Zr4S7Te (R3m)

This crystal was modelled from Sn4S7Te (R3m; itself made from SnS2 by substitution) by replacing Sn by Zr.

r2SCAN: meta-GGA DFT (our DFT code), gave the structure
HSE06: hybrid DFT (our DFT code), relaxed for itself
PBEsol: plane-wave DFT (our DFT code), relaxed for itself

Computing times, on virtual CPUs of a shared AMD EPYC server
Method | k-points | One run
r2SCAN (our DFT code) | 5×5×5 | 86 s on 1 CPU
PBEsol (our DFT code) | 5×5×5 | 47 s on 1 CPU
HISS (our DFT code) | 5×5×5 | 72 s on 6 CPUs
HSE06 (our DFT code) | 5×5×5 | 68 s on 6 CPUs
One run is the wall time to compute the 12-atom cell from scratch, at fixed geometry with those k-points, plus any analysis of its bands, orbitals and charges, which differs between methods.

Spin-orbit coupling is left out of the properties listed below, though the crystal holds Te. The formation energy's elemental references include the S8 molecule.

Trigonal, R3m (No. 160, hexagonal axes), with a = 7.571 Å, c = 18.074 Å
S 9b (0.0192, 0.5096, 0.1288), 3a (0, 0, 0.6236), 9b (0.3119, 0.1559, 0.2897)
Zr 9b (0.1702, 0.3404, 0.2118), 3a (0, 0, 0.3772)
Te 3a (0, 0, 0.1082)

At 0 K, r2SCAN finds no imaginary vibration at the zone centre.

Property | Method and value
Band gap (eV) | r2SCAN gives 0.40, HSE06 gives 0.76, PBEsol gives 0.07
Formation energy (eV/atom) | r2SCAN gives −1.713, HSE06 gives −1.649, PBEsol gives −1.491
Volume per atom (Å³) | r2SCAN gives 24.92, HSE06 gives 24.77, PBEsol gives 23.56
Bulk modulus (GPa) | HSE06 gives 42, PBEsol gives 40
Harmonic-mean electron mass (m_e) | r2SCAN gives 0.281, HSE06 gives 0.301
Harmonic-mean hole mass (m_e) | r2SCAN gives 0.66, HSE06 gives 0.64

In r2SCAN the valence edge is mainly S p and Te p. The hybrid HISS in our DFT code disagrees on the band gap, giving 1.07 eV. BLYP in the program VASP disagrees on the volume per atom, giving 26.75 Å³. r2SCAN+SOC in our DFT code has no result, as its electronic state failed the program's own checks.